Computed properties of NbCrIr6 (P4/mmm)

This crystal was derived from VCrIr6 (P4/mmm) by replacing V by Nb.

r2SCAN: meta-GGA DFT (VASP), gave the structure
PBEsol: plane-wave DFT (VASP), relaxed for itself
LDA+SOC: plane-wave DFT (VASP), at the r2SCAN geometry

Computing times, on virtual CPUs of a shared Intel Xeon server
Method | k-points | One run
r2SCAN (VASP) | 7×7×10 | not given
PBEsol (VASP) | 7×7×10 | not given
LDA+SOC (VASP) | 7×7×10 | not given
PBEsol+DMFT (w2dynamics) | 10×8×8 | 15 min on 8 CPUs
One run is the wall time to compute the 8-atom cell from scratch, at fixed geometry with those k-points, plus any analysis of its bands, orbitals and charges, which differs between methods. DMFT's k-points and times are for primitive cells, which can have fewer atoms, and one run covers its bands and all the iterations of its loop.

r2SCAN tends to overstate a metal's moments. Optical values are for the mean permittivity over polarisations, from direct transitions, broadened by 0.1 eV or more, and lack excitons, local fields and phonons. They have a k-mesh of their own (10×10×14), which can leave them a few per cent off. Free electrons have Gaussian fillings of 0.2 eV here, and an assumed damping of 0.1 eV. In tests on known metals, the reflectance of orange or red light was typically 5 points off, but up to 30 in coloured ones such as copper and gold. In tests on known crystals, the index and extinction at 193 nm were typically 0.1 off, and at times 0.6. Bulk NbCrIr6 was computed with parallel spins. At its relaxed geometry under PBEsol, one antiparallel start ends about 115 meV per magnetic atom higher, and no other order was tried. That test may not hold for r2SCAN, which finds much larger moments.

{"space_group": "P4/mmm (No. 123)", "abc_angstrom": [5.467, 5.467, 3.858], "angles": [90, 90, 90], "sites": [["Nb", "1a", 0, 0, 0], ["Cr", "1c", 0.5, 0.5, 0], ["Ir", "2f", 0, 0.5, 0], ["Ir", "4k", 0.2544, 0.2544, 0.5]]}

Property | Method and value
Formation energy (eV/atom) | r2SCAN gives −0.435, PBEsol gives −0.389
Spin moment per atom (μB) | r2SCAN gives 0.21, PBEsol gives 0.16, LDA+SOC gives 0.14
Volume per atom (Å³) | r2SCAN gives 14.42, PBEsol gives 14.10
Reflectance at 589 nm (%) | r2SCAN gives 61.4, PBEsol gives 65.3
Refractive index at 589 nm | r2SCAN gives 4.89, PBEsol gives 4.59
Extinction coefficient at 193 nm | r2SCAN gives 2.33, PBEsol gives 2.28

It has no band gap in r2SCAN, and the states at the Fermi level are mainly Ir d and Cr d. Dynamical mean-field theory (PBEsol+DMFT in w2dynamics; U = 4.5 eV and J = 0.7 eV on Cr d; U = 3 eV and J = 0.48 eV on Nb d) describes the paramagnet at 600 K. Such results depend on U and J. The paramagnet is a metal whose quasiparticles are damped, so its mass enhancement is rough. It has a mass enhancement of 1.9 and unscreened d moments of up to 1.5 μB.

At 0 K, the machine-learned potential SevenNet-l3i5 finds no imaginary vibration in a supercell of 64 atoms.